Computed properties of Mg4In3Ge (P4/mmm)

This crystal was derived from Mg4In3Ga (P4/mmm) by replacing Ga by Ge.

The geometry is from r2SCAN (VASP, 500 eV cutoff) under symmetry constraints. Values from the machine-learned potential PET-OMat-S follow a separate relaxation.

Computing times, on virtual CPUs of a shared AMD EPYC server
Method | k-points | One run
r2SCAN (VASP) | 13×13×3 | not given
r2SCAN (GPAW) | 13×13×3 | 3.7 min on 8 CPUs
MS1 (VASP) | 13×13×3 | not given
HSE06 (VASP) | 10×10×2 | not given
PET-OMat-S | n/a | under 1 s on 1 CPU
One run is the wall time to compute the 8-atom cell from scratch, at fixed geometry with those k-points, plus any analysis of its bands, orbitals and charges, which differs between methods. HSE06 (VASP) takes its exact exchange from every second k-point along each axis.

The density of states is a broadened average over interpolated bands, and can be 20% or more from the value at the Fermi level itself.

Formation energy (eV/atom): r2SCAN gives −0.116, PET-OMat-S gives −0.093
Volume per atom (Å³): r2SCAN gives 21.57, PET-OMat-S gives 22.56
Density of states at E_F (states/eV per atom): r2SCAN gives 0.36

It has no band gap in r2SCAN. It has none in HSE06 either.

At 0 K, PET-OMat-S finds almost no stiffness against one strain.

The crystal is tetragonal (P4/mmm). Its primitive cell in extended XYZ format, in Å:
8
Lattice="3.1839 0 0 0 3.1839 0 0 0 17.0207" pbc="T T T"
Mg 0 0 2.203
Mg 0 0 14.818
Mg 0 0 6.624
Mg 0 0 10.396
Ge 1.592 1.592 8.51
In 1.592 1.592 0
In 1.592 1.592 4.405
In 1.592 1.592 12.615